Relaxed structures: OsS2Br12

Hydrostatic pressure was applied to OsS2Br12. The atoms and the lattice relaxed at each pressure.

OsS2Br12 (C2/m), at 0.5 GPa, spin-polarized, relaxed in r2SCAN+rVV10:
{"group": "C2/m", "cell": {"a": 13.735, "b": 11.112, "c": 6.188, "beta": 108.52}, "sites": [["Br", "4i", 0.1142, 0, 0.7667], ["Br", "4i", 0.1196, 0.5, 0.421], ["Br", "8j", 0.1069, 0.1594, 0.2472], ["Br", "8j", 0.1336, 0.3426, 0.9387], ["Os", "2a", 0, 0, 0], ["S", "4i", 0.1973, 0.5, 0.7911]]}

OsS2Br12 (C2/m), at 0.5 GPa, spin-polarized, relaxed in rVV10:
{"group": "C2/m", "cell": {"a": 13.936, "b": 11.223, "c": 6.19, "beta": 109.78}, "sites": [["Br", "4i", 0.1138, 0, 0.7652], ["Br", "4i", 0.1144, 0.5, 0.408], ["Br", "8j", 0.1089, 0.1595, 0.2561], ["Br", "8j", 0.1338, 0.3398, 0.9434], ["Os", "2a", 0, 0, 0], ["S", "4i", 0.1959, 0.5, 0.7881]]}

OsS2Br12 (C2/m), at 1 GPa, spin-polarized, relaxed in r2SCAN+rVV10:
{"group": "C2/m", "cell": {"a": 13.581, "b": 11.044, "c": 6.126, "beta": 108.97}, "sites": [["Br", "4i", 0.1155, 0, 0.7668], ["Br", "4i", 0.1177, 0.5, 0.4106], ["Br", "8j", 0.1082, 0.1605, 0.252], ["Br", "8j", 0.133, 0.3422, 0.9329], ["Os", "2a", 0, 0, 0], ["S", "4i", 0.1974, 0.5, 0.7852]]}

OsS2Br12 (C2/m), at 1 GPa, spin-polarized, relaxed in rVV10:
{"group": "C2/m", "cell": {"a": 13.804, "b": 11.15, "c": 6.134, "beta": 110.19}, "sites": [["Br", "4i", 0.1129, 0.5, 0.3986], ["Br", "4i", 0.115, 0, 0.7649], ["Br", "8j", 0.11, 0.1606, 0.2604], ["Br", "8j", 0.1334, 0.3392, 0.9379], ["Os", "2a", 0, 0, 0], ["S", "4i", 0.1962, 0.5, 0.7825]]}

OsS2Br12 (C2/m), at 1.5 GPa, spin-polarized, relaxed in r2SCAN+rVV10:
{"group": "C2/m", "cell": {"a": 13.463, "b": 10.979, "c": 6.078, "beta": 109.31}, "sites": [["Br", "4i", 0.1165, 0.5, 0.4025], ["Br", "4i", 0.1166, 0, 0.7666], ["Br", "8j", 0.1091, 0.1612, 0.2554], ["Br", "8j", 0.1325, 0.3416, 0.9278], ["Os", "2a", 0, 0, 0], ["S", "4i", 0.1976, 0.5, 0.7803]]}

OsS2Br12 (C2/m), at 1.5 GPa, spin-polarized, relaxed in rVV10:
{"group": "C2/m", "cell": {"a": 13.675, "b": 11.078, "c": 6.086, "beta": 110.26}, "sites": [["Br", "4i", 0.1123, 0.5, 0.3905], ["Br", "4i", 0.1164, 0, 0.7651], ["Br", "8j", 0.1106, 0.1615, 0.2634], ["Br", "8j", 0.1328, 0.3385, 0.9321], ["Os", "2a", 0, 0, 0], ["S", "4i", 0.1964, 0.5, 0.7769]]}
